Relaxed structures: BaPb3

Biaxial strain was applied to BaPb3 in the (0001) plane. Positive strain is tensile. The atoms and the rest of the lattice relaxed, so that the only stress is the imposed one.

BaPb3 (R-3m), -0.75% biaxial strain in the (0001) plane, relaxed in r2SCAN (VASP):
{"group": "R-3m", "cell": {"a": 7.338, "c": 26.213}, "sites": [["Ba", "3a", 0, 0, 0], ["Ba", "6c", 0, 0, 0.2168], ["Pb", "9e", 0, 0.5, 0], ["Pb", "18h", 0.0464, 0.5232, 0.2237]]}

BaPb3 (R-3m), -0.75% biaxial strain in the (0001) plane, relaxed in PBEsol (Quantum ESPRESSO):
{"group": "R-3m", "cell": {"a": 7.2, "c": 25.918}, "sites": [["Ba", "3a", 0, 0, 0], ["Ba", "6c", 0, 0, 0.2178], ["Pb", "9e", 0, 0.5, 0], ["Pb", "18h", 0.0384, 0.5192, 0.2232]]}

BaPb3 (R-3m), -1.5% biaxial strain in the (0001) plane, relaxed in r2SCAN (VASP):
{"group": "R-3m", "cell": {"a": 7.283, "c": 26.327}, "sites": [["Ba", "3a", 0, 0, 0], ["Ba", "6c", 0, 0, 0.2172], ["Pb", "9e", 0, 0.5, 0], ["Pb", "18h", 0.0446, 0.5223, 0.2236]]}

BaPb3 (R-3m), -1.5% biaxial strain in the (0001) plane, relaxed in PBEsol (Quantum ESPRESSO):
{"group": "R-3m", "cell": {"a": 7.145, "c": 26.035}, "sites": [["Ba", "3a", 0, 0, 0], ["Ba", "6c", 0, 0, 0.2182], ["Pb", "9e", 0, 0.5, 0], ["Pb", "18h", 0.0365, 0.5183, 0.223]]}

BaPb3 (R-3m), -2.25% biaxial strain in the (0001) plane, relaxed in r2SCAN (VASP):
{"group": "R-3m", "cell": {"a": 7.227, "c": 26.443}, "sites": [["Ba", "3a", 0, 0, 0], ["Ba", "6c", 0, 0, 0.2175], ["Pb", "9e", 0, 0.5, 0], ["Pb", "18h", 0.0428, 0.5214, 0.2234]]}

BaPb3 (R-3m), -2.25% biaxial strain in the (0001) plane, relaxed in PBEsol (Quantum ESPRESSO):
{"group": "R-3m", "cell": {"a": 7.091, "c": 26.145}, "sites": [["Ba", "3a", 0, 0, 0], ["Ba", "6c", 0, 0, 0.2186], ["Pb", "9e", 0, 0.5, 0], ["Pb", "18h", 0.0342, 0.5171, 0.2229]]}

BaPb3 (R-3m), -2.25% biaxial strain in the (0001) plane, other dimensions held, relaxed in r2SCAN (VASP):
{"group": "R-3m", "cell": {"a": 7.227, "c": 26.105}, "sites": [["Ba", "3a", 0, 0, 0], ["Ba", "6c", 0, 0, 0.2173], ["Pb", "9e", 0, 0.5, 0], ["Pb", "18h", 0.0425, 0.5213, 0.2234]]}

BaPb3 (R-3m), -2.25% biaxial strain in the (0001) plane, other dimensions held, relaxed in PBEsol (Quantum ESPRESSO):
{"group": "R-3m", "cell": {"a": 7.091, "c": 25.798}, "sites": [["Ba", "3a", 0, 0, 0], ["Ba", "6c", 0, 0, 0.2184], ["Pb", "9e", 0, 0.5, 0], ["Pb", "18h", 0.0343, 0.5171, 0.223]]}
